Relaxed structures: WMo2TiSe8

A uniaxial stress strained WMo2TiSe8 along [11-20]. Positive strain is tensile. The atoms and the rest of the lattice relaxed, so that the only stress is the imposed one.

WMo2TiSe8 (P3m1), relaxed in r2SCAN+D3(BJ) (our DFT code):
{"group": "P3m1", "cell": {"a": 3.34, "c": 25.874}, "sites": [["Mo", "1a", 0, 0, 0.1247], ["Mo", "1b", "1/3", "2/3", 0.875], ["Se", "1a", 0, 0, 0.3113], ["Se", "1a", 0, 0, 0.4387], ["Se", "1a", 0, 0, 0.8115], ["Se", "1a", 0, 0, 0.9385], ["Se", "1b", "1/3", "2/3", 0.0613], ["Se", "1b", "1/3", "2/3", 0.1882], ["Se", "1b", "1/3", "2/3", 0.5622], ["Se", "1b", "1/3", "2/3", 0.6884], ["Ti", "1a", 0, 0, 0.6253], ["W", "1b", "1/3", "2/3", 0.3749]]}

WMo2TiSe8 (P3m1), relaxed in BEEF-vdW (VASP):
{"group": "P3m1", "cell": {"a": 3.374, "c": 27.693}, "sites": [["Mo", "1a", 0, 0, 0.1245], ["Mo", "1b", "1/3", "2/3", 0.8745], ["Se", "1a", 0, 0, 0.3147], ["Se", "1a", 0, 0, 0.4353], ["Se", "1a", 0, 0, 0.8145], ["Se", "1a", 0, 0, 0.9346], ["Se", "1b", "1/3", "2/3", 0.0644], ["Se", "1b", "1/3", "2/3", 0.1845], ["Se", "1b", "1/3", "2/3", 0.5662], ["Se", "1b", "1/3", "2/3", 0.6857], ["Ti", "1a", 0, 0, 0.626], ["W", "1b", "1/3", "2/3", 0.375]]}

WMo2TiSe8 (P3m1), +1.2% uniaxial strain along [11-20], relaxed in r2SCAN+D3(BJ) (our DFT code):
{"group": "Cm", "cell": {"a": 5.766, "b": 3.38, "c": 25.826, "beta": 90.0}, "sites": [["Mo", "2a", 0.1673, 0.5, 0.1247], ["Mo", "2a", 0.4995, 0.5, 0.875], ["Se", "2a", 0.0015, 0, 0.0613], ["Se", "2a", 0.0015, 0, 0.1881], ["Se", "2a", 0.0017, 0, 0.6884], ["Se", "2a", 0.0018, 0, 0.5622], ["Se", "2a", 0.1652, 0.5, 0.8116], ["Se", "2a", 0.1652, 0.5, 0.9384], ["Se", "2a", 0.1652, 0.5, 0.3113], ["Se", "2a", 0.1652, 0.5, 0.4386], ["Ti", "2a", 0.1665, 0.5, 0.6253], ["W", "2a", 0.4995, 0.5, 0.3749]]}

WMo2TiSe8 (P3m1), +1.2% uniaxial strain along [11-20], relaxed in rVV10 (our DFT code):
{"group": "Cm", "cell": {"a": 5.859, "b": 3.435, "c": 26.014, "beta": 90.0}, "sites": [["Mo", "2a", 0.1678, 0.5, 0.8753], ["Mo", "2a", 0.4991, 0.5, 0.1251], ["Se", "2a", 0.002, 0, 0.3111], ["Se", "2a", 0.002, 0, 0.4383], ["Se", "2a", 0.0021, 0, 0.9394], ["Se", "2a", 0.0021, 0, 0.8111], ["Se", "2a", 0.1648, 0.5, 0.061], ["Se", "2a", 0.1648, 0.5, 0.1893], ["Se", "2a", 0.1648, 0.5, 0.5605], ["Se", "2a", 0.1648, 0.5, 0.6893], ["Ti", "2a", 0.1665, 0.5, 0.3747], ["W", "2a", 0.4992, 0.5, 0.6249]]}

WMo2TiSe8 (P3m1), +1.2% uniaxial strain along [11-20], relaxed in BEEF-vdW (VASP):
{"group": "Cm", "cell": {"a": 5.825, "b": 3.415, "c": 27.628, "beta": 90.01}, "sites": [["Mo", "2a", 0.1674, 0.5, 0.1244], ["Mo", "2a", 0.4988, 0.5, 0.8748], ["Se", "2a", 0.0016, 0, 0.0644], ["Se", "2a", 0.0017, 0, 0.1844], ["Se", "2a", 0.0025, 0, 0.5661], ["Se", "2a", 0.0025, 0, 0.6856], ["Se", "2a", 0.1645, 0.5, 0.8148], ["Se", "2a", 0.1646, 0.5, 0.9348], ["Se", "2a", 0.1649, 0.5, 0.3147], ["Se", "2a", 0.165, 0.5, 0.4352], ["Ti", "2a", 0.1672, 0.5, 0.6259], ["W", "2a", 0.4992, 0.5, 0.3749]]}

WMo2TiSe8 (P3m1), +1.2% uniaxial strain along [11-20], relaxed in HSE06+D3(BJ) (our DFT code):
{"group": "Cm", "cell": {"a": 5.654, "b": 3.314, "c": 24.833, "beta": 90.01}, "sites": [["Mo", "2a", 0.1672, 0.5, 0.8752], ["Mo", "2a", 0.4996, 0.5, 0.1246], ["Se", "2a", 0.0014, 0, 0.8094], ["Se", "2a", 0.0014, 0, 0.4402], ["Se", "2a", 0.0015, 0, 0.941], ["Se", "2a", 0.0016, 0, 0.3094], ["Se", "2a", 0.1653, 0.5, 0.0588], ["Se", "2a", 0.1653, 0.5, 0.1905], ["Se", "2a", 0.1654, 0.5, 0.559], ["Se", "2a", 0.1654, 0.5, 0.6917], ["Ti", "2a", 0.1661, 0.5, 0.3748], ["W", "2a", 0.4997, 0.5, 0.6254]]}

WMo2TiSe8 (P3m1), +2.4% uniaxial strain along [11-20], relaxed in r2SCAN+D3(BJ) (our DFT code):
{"group": "Cm", "cell": {"a": 5.747, "b": 3.42, "c": 25.776, "beta": 90.0}, "sites": [["Mo", "2a", 0.1685, 0.5, 0.8753], ["Mo", "2a", 0.4984, 0.5, 0.125], ["Se", "2a", 0.0036, 0, 0.4377], ["Se", "2a", 0.0037, 0, 0.812], ["Se", "2a", 0.0037, 0, 0.9386], ["Se", "2a", 0.0039, 0, 0.3116], ["Se", "2a", 0.1631, 0.5, 0.0617], ["Se", "2a", 0.1631, 0.5, 0.1883], ["Se", "2a", 0.1633, 0.5, 0.5615], ["Se", "2a", 0.1633, 0.5, 0.6886], ["Ti", "2a", 0.1667, 0.5, 0.3747], ["W", "2a", 0.4986, 0.5, 0.6251]]}

WMo2TiSe8 (P3m1), +2.4% uniaxial strain along [11-20], relaxed in rVV10 (our DFT code):
{"group": "Cm", "cell": {"a": 5.838, "b": 3.476, "c": 25.955, "beta": 90.0}, "sites": [["Mo", "2a", 0.1691, 0.5, 0.1247], ["Mo", "2a", 0.498, 0.5, 0.8749], ["Se", "2a", 0.0038, 0, 0.5617], ["Se", "2a", 0.0039, 0, 0.6889], ["Se", "2a", 0.0045, 0, 0.0606], ["Se", "2a", 0.0045, 0, 0.1888], ["Se", "2a", 0.1627, 0.5, 0.8108], ["Se", "2a", 0.1627, 0.5, 0.9389], ["Se", "2a", 0.163, 0.5, 0.3108], ["Se", "2a", 0.163, 0.5, 0.4395], ["Ti", "2a", 0.1666, 0.5, 0.6253], ["W", "2a", 0.4983, 0.5, 0.3751]]}

WMo2TiSe8 (P3m1), +2.4% uniaxial strain along [11-20], relaxed in BEEF-vdW (VASP):
{"group": "Cm", "cell": {"a": 5.806, "b": 3.455, "c": 27.563, "beta": 90.02}, "sites": [["Mo", "2a", 0.1706, 0.5, 0.1246], ["Mo", "2a", 0.496, 0.5, 0.8748], ["Se", "2a", 0.0058, 0, 0.5658], ["Se", "2a", 0.0058, 0, 0.0646], ["Se", "2a", 0.0059, 0, 0.6853], ["Se", "2a", 0.006, 0, 0.1845], ["Se", "2a", 0.1606, 0.5, 0.8148], ["Se", "2a", 0.1608, 0.5, 0.9347], ["Se", "2a", 0.1614, 0.5, 0.3149], ["Se", "2a", 0.1616, 0.5, 0.4353], ["Ti", "2a", 0.1686, 0.5, 0.6256], ["W", "2a", 0.4968, 0.5, 0.3751]]}

WMo2TiSe8 (P3m1), +2.4% uniaxial strain along [11-20], relaxed in HSE06+D3(BJ) (our DFT code):
{"group": "Cm", "cell": {"a": 5.637, "b": 3.353, "c": 24.791, "beta": 90.02}, "sites": [["Mo", "2a", 0.1677, 0.5, 0.8752], ["Mo", "2a", 0.4991, 0.5, 0.1246], ["Se", "2a", 0.0029, 0, 0.8095], ["Se", "2a", 0.0031, 0, 0.941], ["Se", "2a", 0.0034, 0, 0.3094], ["Se", "2a", 0.0036, 0, 0.4401], ["Se", "2a", 0.1635, 0.5, 0.5591], ["Se", "2a", 0.1637, 0.5, 0.6916], ["Se", "2a", 0.1638, 0.5, 0.0589], ["Se", "2a", 0.1639, 0.5, 0.1904], ["Ti", "2a", 0.1662, 0.5, 0.3747], ["W", "2a", 0.499, 0.5, 0.6254]]}

WMo2TiSe8 (P3m1), +3.6% uniaxial strain along [11-20], relaxed in r2SCAN+D3(BJ) (our DFT code):
{"group": "Cm", "cell": {"a": 5.727, "b": 3.46, "c": 25.728, "beta": 90.01}, "sites": [["Mo", "2a", 0.1691, 0.5, 0.1247], ["Mo", "2a", 0.4975, 0.5, 0.875], ["Se", "2a", 0.0053, 0, 0.0614], ["Se", "2a", 0.0054, 0, 0.188], ["Se", "2a", 0.0061, 0, 0.6884], ["Se", "2a", 0.0065, 0, 0.5623], ["Se", "2a", 0.1612, 0.5, 0.3115], ["Se", "2a", 0.1612, 0.5, 0.8117], ["Se", "2a", 0.1612, 0.5, 0.4384], ["Se", "2a", 0.1613, 0.5, 0.9383], ["Ti", "2a", 0.1675, 0.5, 0.6253], ["W", "2a", 0.4975, 0.5, 0.3749]]}

WMo2TiSe8 (P3m1), +3.6% uniaxial strain along [11-20], relaxed in rVV10 (our DFT code):
{"group": "Cm", "cell": {"a": 5.817, "b": 3.516, "c": 25.901, "beta": 90.0}, "sites": [["Mo", "2a", 0.1698, 0.5, 0.8753], ["Mo", "2a", 0.4971, 0.5, 0.1251], ["Se", "2a", 0.0062, 0, 0.9394], ["Se", "2a", 0.0062, 0, 0.8113], ["Se", "2a", 0.0066, 0, 0.3111], ["Se", "2a", 0.0066, 0, 0.4383], ["Se", "2a", 0.1607, 0.5, 0.0611], ["Se", "2a", 0.1607, 0.5, 0.1892], ["Se", "2a", 0.1607, 0.5, 0.6891], ["Se", "2a", 0.1607, 0.5, 0.5606], ["Ti", "2a", 0.1676, 0.5, 0.3746], ["W", "2a", 0.4972, 0.5, 0.6249]]}

WMo2TiSe8 (P3m1), +3.6% uniaxial strain along [11-20], relaxed in BEEF-vdW (VASP):
{"group": "Cm", "cell": {"a": 5.786, "b": 3.496, "c": 27.533, "beta": 90.01}, "sites": [["Mo", "2a", 0.1701, 0.5, 0.8757], ["Mo", "2a", 0.4963, 0.5, 0.1253], ["Se", "2a", 0.0063, 0, 0.8159], ["Se", "2a", 0.0064, 0, 0.9356], ["Se", "2a", 0.0082, 0, 0.3142], ["Se", "2a", 0.0084, 0, 0.4336], ["Se", "2a", 0.1595, 0.5, 0.565], ["Se", "2a", 0.1596, 0.5, 0.6851], ["Se", "2a", 0.1599, 0.5, 0.0655], ["Se", "2a", 0.16, 0.5, 0.1852], ["Ti", "2a", 0.1693, 0.5, 0.3738], ["W", "2a", 0.4959, 0.5, 0.6251]]}

WMo2TiSe8 (P3m1), +3.6% uniaxial strain along [11-20], relaxed in HSE06+D3(BJ) (our DFT code):
{"group": "Cm", "cell": {"a": 5.619, "b": 3.392, "c": 24.759, "beta": 90.01}, "sites": [["Mo", "2a", 0.1683, 0.5, 0.1248], ["Mo", "2a", 0.4981, 0.5, 0.8754], ["Se", "2a", 0.0046, 0, 0.0591], ["Se", "2a", 0.0047, 0, 0.1904], ["Se", "2a", 0.0059, 0, 0.56], ["Se", "2a", 0.0059, 0, 0.6906], ["Se", "2a", 0.1618, 0.5, 0.8097], ["Se", "2a", 0.1618, 0.5, 0.3085], ["Se", "2a", 0.1618, 0.5, 0.941], ["Se", "2a", 0.1619, 0.5, 0.4408], ["Ti", "2a", 0.1668, 0.5, 0.6253], ["W", "2a", 0.4983, 0.5, 0.3746]]}

WMo2TiSe8 (P3m1), +3.6% uniaxial strain along [11-20], other dimensions held, relaxed in r2SCAN+D3(BJ) (our DFT code):
{"group": "Cm", "cell": {"a": 5.785, "b": 3.46, "c": 25.873, "beta": 90.0}, "sites": [["Mo", "2a", 0.1684, 0.5, 0.1247], ["Mo", "2a", 0.4983, 0.5, 0.875], ["Se", "2a", 0.0039, 0, 0.0619], ["Se", "2a", 0.0039, 0, 0.1875], ["Se", "2a", 0.0045, 0, 0.6879], ["Se", "2a", 0.0045, 0, 0.5628], ["Se", "2a", 0.1627, 0.5, 0.312], ["Se", "2a", 0.1627, 0.5, 0.4379], ["Se", "2a", 0.1628, 0.5, 0.9378], ["Se", "2a", 0.1628, 0.5, 0.8122], ["Ti", "2a", 0.1671, 0.5, 0.6254], ["W", "2a", 0.4983, 0.5, 0.3749]]}

WMo2TiSe8 (P3m1), +3.6% uniaxial strain along [11-20], other dimensions held, relaxed in rVV10 (our DFT code):
{"group": "Cm", "cell": {"a": 5.879, "b": 3.516, "c": 26.07, "beta": 90.0}, "sites": [["Mo", "2a", 0.1686, 0.5, 0.1247], ["Mo", "2a", 0.4982, 0.5, 0.8749], ["Se", "2a", 0.0042, 0, 0.0612], ["Se", "2a", 0.0042, 0, 0.1882], ["Se", "2a", 0.0044, 0, 0.5622], ["Se", "2a", 0.0047, 0, 0.6884], ["Se", "2a", 0.1625, 0.5, 0.3114], ["Se", "2a", 0.1626, 0.5, 0.4388], ["Se", "2a", 0.1627, 0.5, 0.9384], ["Se", "2a", 0.1627, 0.5, 0.8114], ["Ti", "2a", 0.1671, 0.5, 0.6254], ["W", "2a", 0.4982, 0.5, 0.3751]]}

WMo2TiSe8 (P3m1), +3.6% uniaxial strain along [11-20], other dimensions held, relaxed in BEEF-vdW (VASP):
{"group": "Cm", "cell": {"a": 5.844, "b": 3.496, "c": 27.694, "beta": 90.0}, "sites": [["Mo", "2a", 0.167, 0.5, 0.1243], ["Mo", "2a", 0.4996, 0.5, 0.8742], ["Se", "2a", 0.0026, 0, 0.0649], ["Se", "2a", 0.0026, 0, 0.1837], ["Se", "2a", 0.0038, 0, 0.5669], ["Se", "2a", 0.0042, 0, 0.6853], ["Se", "2a", 0.1633, 0.5, 0.3158], ["Se", "2a", 0.1633, 0.5, 0.435], ["Se", "2a", 0.1641, 0.5, 0.9335], ["Se", "2a", 0.1641, 0.5, 0.8148], ["Ti", "2a", 0.1666, 0.5, 0.6261], ["W", "2a", 0.4989, 0.5, 0.3754]]}

WMo2TiSe8 (P3m1), +3.6% uniaxial strain along [11-20], other dimensions held, relaxed in HSE06+D3(BJ) (our DFT code):
{"group": "Cm", "cell": {"a": 5.671, "b": 3.392, "c": 24.876, "beta": 90.0}, "sites": [["Mo", "2a", 0.1676, 0.5, 0.1247], ["Mo", "2a", 0.4984, 0.5, 0.8754], ["Se", "2a", 0.0032, 0, 0.0595], ["Se", "2a", 0.0032, 0, 0.1899], ["Se", "2a", 0.0049, 0, 0.5603], ["Se", "2a", 0.005, 0, 0.6901], ["Se", "2a", 0.1628, 0.5, 0.9406], ["Se", "2a", 0.1629, 0.5, 0.8101], ["Se", "2a", 0.1629, 0.5, 0.309], ["Se", "2a", 0.1629, 0.5, 0.4404], ["Ti", "2a", 0.1673, 0.5, 0.6252], ["W", "2a", 0.4986, 0.5, 0.3747]]}
